Computed properties of Hg2CdSTe2 (Cm)

This crystal was modelled from Hg2ZnSTe2 (Cm; itself made from HgTe by substitution) by replacing Zn by Cd.

r2SCAN: meta-GGA DFT (our DFT code), gave the structure
HSE06: hybrid DFT (our DFT code), at the r2SCAN geometry

Computing times, on virtual CPUs of a shared AMD EPYC server
Method | k-points | One run
r2SCAN (our DFT code) | 6×6×5 | 1.7 min on 1 CPU
mTASK (VASP) | 6×6×5 | not given
mBJ (VASP) | 6×6×5 | not given
HSE06 (our DFT code) | 4×4×3 | 81 s on 2 CPUs
HISS+SOC (our DFT code) | 3×3×3 | 5.1 min on 2 CPUs
One run is the wall time to compute the 6-atom cell from scratch, at fixed geometry with those k-points, plus any analysis of its bands, orbitals and charges, which differs between methods. Semilocal runs correct the energies, forces and stresses of HSE06 (our DFT code) for a coarse k-mesh, and a single run's time leaves them out.

Spin-orbit coupling is left out of the properties listed below, though the crystal holds Hg and Te. The formation energy's elemental references include the S8 molecule. For the thermal conductivity, force constants were fitted to randomly displaced supercells, with k-meshes of their own, for the phonons' Boltzmann equation with three-phonon, four-phonon and isotope scattering. The crystal is perfect, ordered and at its 0 K volume, and conduction and scattering by electrons are left out. With r2SCAN or PBEsol, half of about 90 measured crystals came within a fifth and nine in ten within a factor of 2, not counting the softest and most anharmonic, for which no value is given. Heat that tunnels between modes is added, by Wigner's formula. Where a gap was too narrow for Born charges, long-range dipole forces are left out, which in tests changed a value by up to about 10%. Where vibrations are sensitive to thermal motion, as here, PBEsol has typically come out a sixth too low. A random alloy can conduct several times less than an ordered one, and tens of times less if its masses differ widely. A learned potential lacks long-range dipole forces, and is typically 10 to 25% from DFT. The HSE06 k-mesh is coarse, which can put its gap about 0.1 eV off.

Property | Method and value
Band gap (eV) | r2SCAN gives 0.00, HSE06 gives 0.36
Formation energy (eV/atom) | r2SCAN gives −0.330
Volume per atom (Å³) | r2SCAN gives 31.97
Mean lattice thermal conductivity at 300 K (W/(m K)) | r2SCAN gives 0.606

It has no band gap in r2SCAN. With a new fit of force constants to other supercells, with denser k-meshes, and a denser mesh of phonons, r2SCAN gives a mean lattice thermal conductivity at 300 K of 0.508 W/(m K). PBEsol in our DFT code disagrees on the mean lattice thermal conductivity at 300 K, giving 1.059 W/(m K).

At 0 K, r2SCAN finds no imaginary vibration at the zone centre.

The crystal is monoclinic (Cm). Its primitive cell in fractional coordinates:
a, b, c = 7.793, 7.793, 6.302 Å; α, β, γ = 113.9°, 113.9°, 33.59°
S 0.8337 0.8337 0.5796
Cd 0.9847 0.9847 0.9691
Te 0.4995 0.4995 0.2518
Te 0.167 0.167 0.9224
Hg 0.6811 0.6811 0.6679
Hg 0.334 0.334 0.3593